Crystal record: Mg3CuZn2O6 (P3m1)

This crystal was derived from Mg3CdZn2O6 (P3m1; itself made from ZnO by substitution) by replacing Cd by Cu.

Method
PBEsol: plane-wave DFT, gave the structure
MACE-MPA-0: machine-learned potential, relaxed for itself

Computing times, on virtual CPUs of a shared Intel Xeon (Granite Rapids) server
Method | k-points | One run
PBEsol | 12×12×2 | 2.2 min on 2 CPUs
HSE03 | 7×7×1 | 7.3 min on 2 CPUs
MACE-MPA-0 | n/a | under 1 s on 1 CPU
One run is the wall time to compute the 12-atom cell from scratch, at fixed geometry with those k-points, plus any analysis of its bands, orbitals and charges, which differs between methods.

The density of states is a broadened average over interpolated bands, and can be 20% or more from the value at the Fermi level itself. The orbitals' densities at the program's own Fermi level add up to more than the PBEsol density of states. Two such values in three are over 10% too low, and some by half. PBEsol often misses the gap of magnetic compounds like this one. The spins were started parallel, and another order may lie lower.

Structure
The crystal is trigonal (P3m1). Its primitive cell in extended XYZ format, in Å:
12
Lattice="3.2592 0 0 -1.6296 2.8225 0 0 0 15.2919" pbc="T T T"
O 0 0 4.512
O 1.63 0.941 1.974
O 0 0 9.621
O 1.63 0.941 7.114
O 0 0 14.689
O 1.63 0.941 12.122
Mg 0 0 2.511
Mg 0 0 12.689
Mg 1.63 0.941 10.127
Zn 1.63 0.941 15.28
Zn 1.63 0.941 5.115
Cu 0 0 7.628

Properties
Property | PBEsol | MACE-MPA-0
Formation energy (eV/atom) | −1.870 | n/a
Spin moment per atom (μB) | 0.04 | n/a
Volume per atom (Å³) | 11.72 | 12.17
Bulk modulus (GPa) | n/a | 126
Density of states within 0.4 eV of E_F (states/eV per atom) | 0.24 | n/a

It has no band gap in PBEsol, and the states at the Fermi level are mainly Cu d and O p.

Stability
At 0 K, MACE-MPA-0 finds no imaginary vibration in a supercell of 48 atoms.